Computed properties of Ca3HfCrO7 (I4mm)

This crystal was modelled from Ca3HfTiO7 (I4mm; itself made from Sr3Ti2O7 by substitution) by replacing Ti by Cr.

VASP relaxed the cell in r2SCAN, with PBE PAW potentials (O, Ca_sv, Cr, Hf_pv), a 520 eV cutoff, Gaussian smearing of 0.1 eV. A copy was also relaxed with the machine-learned potential MACE-MPA-0.

Computing times, on virtual CPUs of a shared AMD EPYC server
Method | k-points | One run
r2SCAN (VASP) | 8×8×8 | not given
MACE-MPA-0 | n/a | under 1 s on 1 CPU
PBEsol+DMFT (w2dynamics) | 10×10×10 | 22 min on 8 CPUs
One run is the wall time to compute the 12-atom cell from scratch, at fixed geometry with those k-points, plus any analysis of its bands, orbitals and charges, which differs between methods. DMFT's k-points and times are for primitive cells, which can have fewer atoms, and one run covers its bands and all the iterations of its loop.

A machine-learned potential finds that this structure, once disturbed, distorts and gains at least 75 meV per atom. r2SCAN often misses the gap of magnetic compounds like this one. The density of states is a broadened average over interpolated bands, and can be 20% or more from the value at the Fermi level itself. The spins were started parallel, and another order may lie lower.

Property | Method and value
Formation energy (eV/atom) | r2SCAN gives −3.094
Spin moment per atom (μB) | r2SCAN gives 0.17
Volume per atom (Å³) | r2SCAN gives 12.69, MACE-MPA-0 gives 13.08
Density of states within 0.4 eV of E_F (states/eV per atom) | r2SCAN gives 0.24

It has no band gap in r2SCAN, and the states at the Fermi level are mainly Cr d and O p. Dynamical mean-field theory (PBEsol+DMFT in w2dynamics; U = 5.7 eV and J = 0.7 eV on Cr d; a static U of 8 eV on O p) describes the paramagnet at 600 K. Such results depend on U and J, and some true Mott insulators stay metals. The paramagnet is a bad metal, in which d electrons of Cr scatter too strongly to form quasiparticles, so it has no mass enhancement. It has unscreened d moments of up to 2.0 μB.

At 0 K, MACE-MPA-0 finds it unstable, with imaginary vibration at the zone centre (down to 93i cm⁻¹).

The crystal is tetragonal (I4mm). Its primitive cell in extended XYZ format, in Å:
12
Lattice="0 -3.947 0 -3.947 0 0 1.9735 -1.9735 -9.7716" pbc="T T T"
O 0 -1.973 -1.937
O 0 -3.947 -3.834
O 0 -3.947 -0.118
O 0 -1.973 -7.809
O -1.973 -3.947 -7.809
O -1.973 -3.947 -1.937
O -1.973 -1.973 -5.749
Ca -1.973 -1.973 -3.532
Ca -1.973 -1.973 -0.241
Ca 0 -3.947 -6.086
Cr 0 -3.947 -1.992
Hf -1.973 -1.973 -7.815